Relaxed structures: Bi2Se3

Hydrostatic pressure was applied to Bi2Se3. The atoms and the lattice relaxed at each pressure.

Bi2Se3 (R-3m), at 1.5 GPa, relaxed in PBE+D3(BJ) (GPAW):
{"group": "R-3m", "cell": {"a": 4.108, "c": 27.876}, "sites": [["Bi", "6c", 0, 0, 0.4017], ["Se", "3a", 0, 0, 0], ["Se", "6c", 0, 0, 0.2083]]}

Bi2Se3 (R-3m), at 3 GPa, relaxed in PBE+D3(BJ) (GPAW):
{"group": "R-3m", "cell": {"a": 4.078, "c": 27.548}, "sites": [["Bi", "6c", 0, 0, 0.4021], ["Se", "3a", 0, 0, 0], ["Se", "6c", 0, 0, 0.207]]}

Bi2Se3 (R-3m), at 6 GPa, relaxed in PBE+D3(BJ) (GPAW):
{"group": "R-3m", "cell": {"a": 4.022, "c": 27.111}, "sites": [["Bi", "6c", 0, 0, 0.4026], ["Se", "3a", 0, 0, 0], ["Se", "6c", 0, 0, 0.2054]]}
